Relaxed structures: Si3P4

In Si3P4, every Si atom was replaced by Ge or Sn. Each began in the structure of Si3P4, and the atoms and the lattice relaxed within its symmetry.

Si3P4 (P-43m), relaxed in LDA (GPAW):
{"group": "P-43m", "cell": {"a": 5.004}, "sites": [["P", "4e", 0.2202, 0.2202, 0.2202], ["Si", "3c", 0, 0.5, 0.5]]}

Ge3P4 (P-43m), relaxed in LDA (GPAW):
{"group": "P-43m", "cell": {"a": 5.135}, "sites": [["Ge", "3c", 0, 0.5, 0.5], ["P", "4e", 0.2148, 0.2148, 0.2148]]}

Sn3P4 (P-43m), relaxed in PBEsol (Quantum ESPRESSO):
{"group": "P-43m", "cell": {"a": 5.528}, "sites": [["P", "4e", 0.2107, 0.2107, 0.2107], ["Sn", "3c", 0, 0.5, 0.5]]}

Ge3P4 (P-43m), held on the lattice of Si3P4, relaxed in LDA (GPAW):
{"group": "P-43m", "cell": {"a": 5.004}, "sites": [["Ge", "3c", 0, 0.5, 0.5], ["P", "4e", 0.2082, 0.2082, 0.2082]]}
